Relaxed structures: BaAgP

In BaAgP, every Ag atom was replaced by Cu or Au. Each began in the structure of BaAgP, and the atoms and the lattice relaxed within its symmetry.

BaAgP (I41md), relaxed in PBEsol (our DFT code):
{"group": "I4_1md", "cell": {"a": 4.431, "c": 15.253}, "sites": [["Ag", "4a", 0, 0, 0.5846], ["Ba", "4a", 0, 0, 0.9999], ["P", "4a", 0, 0, 0.417]]}

BaAgP (I41md), relaxed in vdW-DF2 (VASP):
{"group": "I4_1md", "cell": {"a": 4.634, "c": 16.149}, "sites": [["Ag", "4a", 0, 0, 0.5845], ["Ba", "4a", 0, 0, 0.9998], ["P", "4a", 0, 0, 0.4171]]}

BaAgP (I41md), relaxed in r2SCAN (our DFT code):
{"group": "I4_1md", "cell": {"a": 4.497, "c": 15.5}, "sites": [["Ag", "4a", 0, 0, 0.5845], ["Ba", "4a", 0, 0, 0], ["P", "4a", 0, 0, 0.417]]}

BaCuP (I41md), relaxed in vdW-DF2 (VASP):
{"group": "I4_1md", "cell": {"a": 4.516, "c": 15.104}, "sites": [["Ba", "4a", 0, 0, 0.0001], ["Cu", "4a", 0, 0, 0.5833], ["P", "4a", 0, 0, 0.4181]]}

BaCuP (I41md), relaxed in r2SCAN (our DFT code):
{"group": "I4_1md", "cell": {"a": 4.376, "c": 14.522}, "sites": [["Ba", "4a", 0, 0, 0.9994], ["Cu", "4a", 0, 0, 0.5842], ["P", "4a", 0, 0, 0.4179]]}

BaAuP (I41md), relaxed in vdW-DF2 (VASP) (doubtful: this method may have relaxed the cell to another structure than the given one):
{"group": "I4_1md", "cell": {"a": 4.612, "c": 16.757}, "sites": [["Au", "4a", 0, 0, 0.596], ["Ba", "4a", 0, 0, 0.0005], ["P", "4a", 0, 0, 0.405]]}

BaAuP (I41md), relaxed in r2SCAN (our DFT code):
{"group": "I4_1md", "cell": {"a": 4.483, "c": 15.281}, "sites": [["Au", "4a", 0, 0, 0.5858], ["Ba", "4a", 0, 0, 0.0002], ["P", "4a", 0, 0, 0.4155]]}

BaAuP (I41md), held on the lattice of BaAgP, relaxed in PBEsol (our DFT code):
{"group": "I4_1md", "cell": {"a": 4.431, "c": 15.251}, "sites": [["Au", "4a", 0, 0, 0.5856], ["Ba", "4a", 0, 0, 0.0002], ["P", "4a", 0, 0, 0.4158]]}

BaAuP (I41md), held on the lattice of BaAgP, relaxed in vdW-DF2 (VASP) (doubtful: this method may have relaxed the cell to another structure than the given one):
{"group": "I4_1md", "cell": {"a": 4.635, "c": 16.147}, "sites": [["Au", "4a", 0, 0, 0.5909], ["Ba", "4a", 0, 0, 0.0004], ["P", "4a", 0, 0, 0.4102]]}

BaAuP (I41md), held on the lattice of BaAgP, relaxed in r2SCAN (our DFT code):
{"group": "I4_1md", "cell": {"a": 4.497, "c": 15.497}, "sites": [["Au", "4a", 0, 0, 0.5863], ["Ba", "4a", 0, 0, 0.0001], ["P", "4a", 0, 0, 0.4151]]}
